Ti4MoWP4 (P4/m)

This crystal was derived from Ti2WB2 (P4/mbm) by replacing B by P, then replacing 50% of the W by Mo in an ordered pattern.

Method
Structure relaxed by r2SCAN in our DFT code. Relaxed separately: the hybrid HSE06 (our DFT code), PBEsol (our DFT code) and the machine-learned potential PET-OMAD-S.

Computing times, on virtual CPUs of a shared AMD EPYC server
Method | k-points | One run
r2SCAN (our DFT code) | 5×5×9 | 46 s on 1 CPU
r2SCAN (GPAW) | 5×5×9 | not given
PBEsol (our DFT code) | 5×5×9 | 30 s on 1 CPU
MS2 (GPAW) | 5×5×9 | not given
r2SCAN-L (VASP) | 5×5×9 | not given
HSE06 (our DFT code) | 5×5×9 | 85 s on 4 CPUs
PET-OMAD-S | n/a | under 1 s on 1 CPU
PBEsol+DMFT (w2dynamics) | 10×6×6 | not given
One run is the wall time to compute the 10-atom cell from scratch, at fixed geometry with those k-points, plus any analysis of its bands, orbitals and charges, which differs between methods. DMFT's k-points and times are for primitive cells, which can have fewer atoms, and one run covers its bands and all the iterations of its loop.

The formation energy's elemental references include orthorhombic P. HSE06 tends to make a metal's bands too wide and its moments too large, so a GGA is often nearer to measurement. The density of states is a broadened average over interpolated bands, and can be 20% or more from the value at the Fermi level itself.

Structure
Tetragonal, P4/m (No. 83), with a = 6.398 Å, c = 3.440 Å
P 4k (0.139, 0.360, 1/2)
Ti 4j (0.342, 0.160, 0)
Mo 1b (0, 0, 1/2)
W 1d (1/2, 1/2, 1/2)

Properties
Property | r2SCAN | HSE06 | PBEsol | PET-OMAD-S
Formation energy (eV/atom) | −0.979 | −1.011 | −1.020 | −1.047
Volume per atom (Å³) | 14.08 | 13.85 | 13.77 | 13.71
Bulk modulus (GPa) | 184 | 199 | 195 | 180
Density of states within 0.4 eV of E_F (states/eV per atom) | 0.55 | 0.42 | 0.59 | n/a
Shear modulus (GPa) | 109 | 119 | 112 | 100
Debye temperature from elasticity (K) | 539 | 561 | 545 | 516

It has no band gap in r2SCAN. It has none in HSE06 either. Dynamical mean-field theory (PBEsol+DMFT in w2dynamics; U = 3.2 eV and J = 0.53 eV on Mo d; U = 3.7 eV and J = 0.57 eV on Ti d; a static U of 2 eV on P p) describes the paramagnet at 600 K. Such results depend on U and J, and some true Mott insulators stay metals. The paramagnet is a Fermi liquid. It has a mass enhancement of 1.1 and no large unscreened d moment.

Stability
At 0 K, PBEsol finds no imaginary vibration at the zone centre.